Relaxed structures: Pt2Cu3

In Pt2Cu3, every Cu atom was replaced by Al or Ge. Each began in the structure of Pt2Cu3, and the atoms and the lattice relaxed within its symmetry.

Pt2Cu3 (P-3m1), relaxed in PBEsol (VASP):
{"group": "P-3m1", "cell": {"a": 4.123, "c": 5.025}, "sites": [["Cu", "1a", 0, 0, 0], ["Cu", "2d", "1/3", "2/3", 0.6377], ["Pt", "2d", "1/3", "2/3", 0.1492]]}

Pt2Cu3 (P-3m1), relaxed in LDA (Quantum ESPRESSO):
{"group": "P-3m1", "cell": {"a": 4.076, "c": 4.977}, "sites": [["Cu", "1a", 0, 0, 0], ["Cu", "2d", "1/3", "2/3", 0.6379], ["Pt", "2d", "1/3", "2/3", 0.1511]]}

Pt2Ge3 (P-3m1), unstable to distortion according to a learned potential, relaxed in LDA (Quantum ESPRESSO):
{"group": "P-3m1", "cell": {"a": 4.072, "c": 5.97}, "sites": [["Ge", "1a", 0, 0, 0], ["Ge", "2d", "1/3", "2/3", 0.6446], ["Pt", "2d", "1/3", "2/3", 0.2102]]}

Pt2Al3 (P-3m1), held on the lattice of Pt2Cu3, relaxed in PBEsol (VASP):
{"group": "P-3m1", "cell": {"a": 4.123, "c": 5.025}, "sites": [["Al", "1a", 0, 0, 0], ["Al", "2d", "1/3", "2/3", 0.6455], ["Pt", "2d", "1/3", "2/3", 0.1632]]}

Pt2Al3 (P-3m1), held on the lattice of Pt2Cu3, relaxed in LDA (Quantum ESPRESSO):
{"group": "P-3m1", "cell": {"a": 4.076, "c": 4.977}, "sites": [["Al", "1a", 0, 0, 0], ["Al", "2d", "1/3", "2/3", 0.6453], ["Pt", "2d", "1/3", "2/3", 0.1635]]}
